Relaxed structures: YGa2Sb

In YGa2Sb, one Sb atom in 8 was replaced by Al, As or Bi. All runs used one cell of 32 atoms, in which the atoms and the lattice relaxed.

YGa2Sb (P4/mmm), relaxed in r2SCAN (our DFT code):
{"group": "P4/mmm", "cell": {"a": 4.51, "c": 4.317}, "sites": [["Ga", "2e", 0, 0.5, 0.5], ["Sb", "1c", 0.5, 0.5, 0], ["Y", "1a", 0, 0, 0]]}

YGa2Sb (P4/mmm), relaxed in r2SCAN-L (VASP):
{"group": "P4/mmm", "cell": {"a": 4.519, "c": 4.33}, "sites": [["Ga", "2e", 0, 0.5, 0.5], ["Sb", "1c", 0.5, 0.5, 0], ["Y", "1a", 0, 0, 0]]}

YGa2Sb (P4/mmm), relaxed in r2SCAN+SOC (our DFT code):
{"group": "P4/mmm", "cell": {"a": 4.51, "c": 4.317}, "sites": [["Ga", "2e", 0, 0.5, 0.5], ["Sb", "1c", 0.5, 0.5, 0], ["Y", "1a", 0, 0, 0]]}

YGa2Sb (P4/mmm), relaxed in HSE06 (our DFT code):
{"group": "P4/mmm", "cell": {"a": 4.508, "c": 4.328}, "sites": [["Ga", "2e", 0, 0.5, 0.5], ["Sb", "1c", 0.5, 0.5, 0], ["Y", "1a", 0, 0, 0]]}

Al substituting for Sb in YGa2Sb (P4/mmm), 1 in 8, relaxed in r2SCAN (our DFT code):
{"group": "I4/mmm", "cell": {"a": 8.99, "c": 17.13}, "sites": [["Al", "2a", 0, 0, 0], ["Ga", "16n", 0, 0.2294, 0.12], ["Ga", "16n", 0, 0.2591, 0.3747], ["Sb", "2b", 0, 0, 0.5], ["Sb", "4c", 0, 0.5, 0], ["Sb", "4d", 0, 0.5, 0.25], ["Sb", "4e", 0, 0, 0.2499], ["Y", "8f", 0.25, 0.25, 0.25], ["Y", "8h", 0.2485, 0.2485, 0.5]]}

Al substituting for Sb in YGa2Sb (P4/mmm), 1 in 8, relaxed in PBEsol (our DFT code):
{"group": "I4/mmm", "cell": {"a": 8.89, "c": 16.949}, "sites": [["Al", "2b", 0, 0, 0.5], ["Ga", "16n", 0, 0.2337, 0.3791], ["Ga", "16n", 0, 0.2572, 0.1251], ["Sb", "2a", 0, 0, 0], ["Sb", "4c", 0, 0.5, 0], ["Sb", "4d", 0, 0.5, 0.25], ["Sb", "4e", 0, 0, 0.2491], ["Y", "8f", 0.25, 0.25, 0.25], ["Y", "8h", 0.2493, 0.2493, 0]]}

Al substituting for Sb in YGa2Sb (P4/mmm), 1 in 8, relaxed in r2SCAN-L (VASP):
{"group": "I4/mmm", "cell": {"a": 9.008, "c": 17.153}, "sites": [["Al", "2b", 0, 0, 0.5], ["Ga", "16n", 0, 0.229, 0.3803], ["Ga", "16n", 0, 0.2603, 0.1253], ["Sb", "2a", 0, 0, 0], ["Sb", "4c", 0, 0.5, 0], ["Sb", "4d", 0, 0.5, 0.25], ["Sb", "4e", 0, 0, 0.2504], ["Y", "8f", 0.25, 0.25, 0.25], ["Y", "8h", 0.2486, 0.2486, 0]]}

Al substituting for Sb in YGa2Sb (P4/mmm), 1 in 8, relaxed in r2SCAN+SOC (our DFT code):
{"group": "I4/mmm", "cell": {"a": 8.996, "c": 17.104}, "sites": [["Al", "2a", 0, 0, 0], ["Ga", "16n", 0, 0.2293, 0.12], ["Ga", "16n", 0, 0.2603, 0.3746], ["Sb", "2b", 0, 0, 0.5], ["Sb", "4c", 0, 0.5, 0], ["Sb", "4d", 0, 0.5, 0.25], ["Sb", "4e", 0, 0, 0.2498], ["Y", "8f", 0.25, 0.25, 0.25], ["Y", "8h", 0.2484, 0.2484, 0.5]]}

Al substituting for Sb in YGa2Sb (P4/mmm), 1 in 8, relaxed in HSE06 (our DFT code):
{"group": "I4/mmm", "cell": {"a": 8.986, "c": 17.185}, "sites": [["Al", "2a", 0, 0, 0], ["Ga", "16n", 0, 0.2329, 0.1203], ["Ga", "16n", 0, 0.2586, 0.3746], ["Sb", "2b", 0, 0, 0.5], ["Sb", "4c", 0, 0.5, 0], ["Sb", "4d", 0, 0.5, 0.25], ["Sb", "4e", 0, 0, 0.249], ["Y", "8f", 0.25, 0.25, 0.25], ["Y", "8h", 0.2484, 0.2484, 0.5]]}

As substituting for Sb in YGa2Sb (P4/mmm), 1 in 8, relaxed in r2SCAN (our DFT code):
{"group": "I4/mmm", "cell": {"a": 8.962, "c": 17.292}, "sites": [["As", "2a", 0, 0, 0], ["Ga", "16n", 0, 0.2423, 0.1259], ["Ga", "16n", 0, 0.2522, 0.377], ["Sb", "2b", 0, 0, 0.5], ["Sb", "4c", 0, 0.5, 0], ["Sb", "4d", 0, 0.5, 0.25], ["Sb", "4e", 0, 0, 0.2545], ["Y", "8f", 0.25, 0.25, 0.25], ["Y", "8h", 0.2418, 0.2418, 0]]}

As substituting for Sb in YGa2Sb (P4/mmm), 1 in 8, relaxed in PBEsol (our DFT code):
{"group": "I4/mmm", "cell": {"a": 8.861, "c": 17.104}, "sites": [["As", "2b", 0, 0, 0.5], ["Ga", "16n", 0, 0.2425, 0.3745], ["Ga", "16n", 0, 0.2526, 0.1233], ["Sb", "2a", 0, 0, 0], ["Sb", "4c", 0, 0.5, 0], ["Sb", "4d", 0, 0.5, 0.25], ["Sb", "4e", 0, 0, 0.2453], ["Y", "8f", 0.25, 0.25, 0.25], ["Y", "8h", 0.2425, 0.2425, 0.5]]}

As substituting for Sb in YGa2Sb (P4/mmm), 1 in 8, relaxed in r2SCAN-L (VASP):
{"group": "I4/mmm", "cell": {"a": 8.977, "c": 17.374}, "sites": [["As", "2b", 0, 0, 0.5], ["Ga", "16n", 0, 0.2418, 0.3744], ["Ga", "16n", 0, 0.2514, 0.1236], ["Sb", "2a", 0, 0, 0], ["Sb", "4c", 0, 0.5, 0], ["Sb", "4d", 0, 0.5, 0.25], ["Sb", "4e", 0, 0, 0.2461], ["Y", "8f", 0.25, 0.25, 0.25], ["Y", "8h", 0.2424, 0.2424, 0.5]]}

As substituting for Sb in YGa2Sb (P4/mmm), 1 in 8, relaxed in r2SCAN+SOC (our DFT code):
{"group": "I4/mmm", "cell": {"a": 8.959, "c": 17.302}, "sites": [["As", "2a", 0, 0, 0], ["Ga", "16n", 0, 0.2424, 0.1258], ["Ga", "16n", 0, 0.2522, 0.3769], ["Sb", "2b", 0, 0, 0.5], ["Sb", "4c", 0, 0.5, 0], ["Sb", "4d", 0, 0.5, 0.25], ["Sb", "4e", 0, 0, 0.2544], ["Y", "8f", 0.25, 0.25, 0.25], ["Y", "8h", 0.242, 0.242, 0]]}

As substituting for Sb in YGa2Sb (P4/mmm), 1 in 8, relaxed in HSE06 (our DFT code):
{"group": "I4/mmm", "cell": {"a": 8.959, "c": 17.332}, "sites": [["As", "2b", 0, 0, 0.5], ["Ga", "16n", 0, 0.2432, 0.3743], ["Ga", "16n", 0, 0.252, 0.1232], ["Sb", "2a", 0, 0, 0], ["Sb", "4c", 0, 0.5, 0], ["Sb", "4d", 0, 0.5, 0.25], ["Sb", "4e", 0, 0, 0.2458], ["Y", "8f", 0.25, 0.25, 0.25], ["Y", "8h", 0.2423, 0.2423, 0.5]]}

Bi substituting for Sb in YGa2Sb (P4/mmm), 1 in 8, relaxed in r2SCAN (our DFT code):
{"group": "I4/mmm", "cell": {"a": 9.042, "c": 17.291}, "sites": [["Bi", "2b", 0, 0, 0.5], ["Ga", "16n", 0, 0.2487, 0.1259], ["Ga", "16n", 0, 0.2551, 0.375], ["Sb", "2a", 0, 0, 0], ["Sb", "4c", 0, 0.5, 0], ["Sb", "4d", 0, 0.5, 0.25], ["Sb", "4e", 0, 0, 0.2512], ["Y", "8f", 0.25, 0.25, 0.25], ["Y", "8h", 0.2463, 0.2463, 0]]}

Bi substituting for Sb in YGa2Sb (P4/mmm), 1 in 8, relaxed in PBEsol (our DFT code):
{"group": "I4/mmm", "cell": {"a": 8.941, "c": 17.116}, "sites": [["Bi", "2b", 0, 0, 0.5], ["Ga", "16n", 0, 0.249, 0.1259], ["Ga", "16n", 0, 0.2546, 0.375], ["Sb", "2a", 0, 0, 0], ["Sb", "4c", 0, 0.5, 0], ["Sb", "4d", 0, 0.5, 0.25], ["Sb", "4e", 0, 0, 0.2514], ["Y", "8f", 0.25, 0.25, 0.25], ["Y", "8h", 0.2462, 0.2462, 0]]}

Bi substituting for Sb in YGa2Sb (P4/mmm), 1 in 8, relaxed in r2SCAN-L (VASP):
{"group": "I4/mmm", "cell": {"a": 9.063, "c": 17.336}, "sites": [["Bi", "2b", 0, 0, 0.5], ["Ga", "16n", 0, 0.2492, 0.1257], ["Ga", "16n", 0, 0.2548, 0.3751], ["Sb", "2a", 0, 0, 0], ["Sb", "4c", 0, 0.5, 0], ["Sb", "4d", 0, 0.5, 0.25], ["Sb", "4e", 0, 0, 0.251], ["Y", "8f", 0.25, 0.25, 0.25], ["Y", "8h", 0.246, 0.246, 0]]}

Bi substituting for Sb in YGa2Sb (P4/mmm), 1 in 8, relaxed in r2SCAN+SOC (our DFT code):
{"group": "I4/mmm", "cell": {"a": 9.044, "c": 17.287}, "sites": [["Bi", "2b", 0, 0, 0.5], ["Ga", "16n", 0, 0.2483, 0.1258], ["Ga", "16n", 0, 0.256, 0.3749], ["Sb", "2a", 0, 0, 0], ["Sb", "4c", 0, 0.5, 0], ["Sb", "4d", 0, 0.5, 0.25], ["Sb", "4e", 0, 0, 0.2513], ["Y", "8f", 0.25, 0.25, 0.25], ["Y", "8h", 0.2466, 0.2466, 0]]}

Bi substituting for Sb in YGa2Sb (P4/mmm), 1 in 8, relaxed in HSE06 (our DFT code):
{"group": "I4/mmm", "cell": {"a": 9.039, "c": 17.334}, "sites": [["Bi", "2b", 0, 0, 0.5], ["Ga", "16n", 0, 0.2489, 0.1258], ["Ga", "16n", 0, 0.2543, 0.375], ["Sb", "2a", 0, 0, 0], ["Sb", "4c", 0, 0.5, 0], ["Sb", "4d", 0, 0.5, 0.25], ["Sb", "4e", 0, 0, 0.251], ["Y", "8f", 0.25, 0.25, 0.25], ["Y", "8h", 0.2463, 0.2463, 0]]}
